Tetragonal Ti7As from first principles

This crystal was derived from Ti7Bi (I4/mmm) by replacing Bi by As.

How was it computed?
We optimised the atoms and lattice with plane-wave r2SCAN in VASP, keeping the symmetry. We then ran RPA@r2SCAN (VASP) on the result. For comparison we relaxed it with PBEsol (VASP) and the machine-learned potential PET-MAD-S 1.6.

Computing times, on virtual CPUs of a shared Intel Xeon server
Method | k-points | One run
r2SCAN (VASP) | 9×9×9 | 2.7 min on 4 CPUs
PBEsol (VASP) | 9×9×9 | 2.1 min on 2 CPUs
TASK (VASP) | 9×9×9 | 26 min on 2 CPUs
RPA@r2SCAN (VASP) | n/a | 2.8 h on 16 CPUs
PET-MAD-S 1.6 | n/a | under 1 s on 1 CPU
One run is the wall time to compute the 8-atom cell from scratch, at fixed geometry with those k-points, plus any analysis of its bands, orbitals and charges, which differs between methods. The RPA's time for a cell covers about twenty starts of its program, on the primitive cell and several k-meshes, which count as one run.

The RPA's numerical error is about 5 meV per atom in a crystal with a clear gap and 15 in one without, or at times three times that, so it doesn't resolve smaller differences. The density of states is a broadened average over interpolated bands, and can be 20% or more from the value at the Fermi level itself. The k-mesh alone can make changes of about 3% in the density of states, so its trend here is hardly resolved.

Where are the atoms?
The crystal is tetragonal (I4/mmm). Its primitive cell in fractional coordinates:
a, b, c = 3.931, 3.931, 9.066 Å; α, β, γ = 102.52°, 77.48°, 90°
Ti 0 0 0
Ti 0.2537 0.7463 0.4926
Ti 0.7463 0.2537 0.5074
Ti 0.6247 0.8753 0.7507
Ti 0.3753 0.1247 0.2493
Ti 0.1247 0.3753 0.7507
Ti 0.8753 0.6247 0.2493
As 0.5 0.5 0

What is known of its stability?
At 0 K, PET-MAD-S 1.6 finds no imaginary vibration in a supercell of 32 atoms.

What does the calculation predict?
Formation energy (eV/atom): r2SCAN gives −0.232, PBEsol gives −0.230, RPA@r2SCAN gives −0.203, PET-MAD-S 1.6 gives −0.263
Volume per atom (Å³): r2SCAN gives 16.66, PBEsol gives 16.02, PET-MAD-S 1.6 gives 16.49
Bulk modulus (GPa): PET-MAD-S 1.6 gives 98
Density of states at E_F (states/eV per atom): r2SCAN gives 1.20, PBEsol gives 1.45

It has no band gap in r2SCAN, and the states at the Fermi level are mainly Ti d.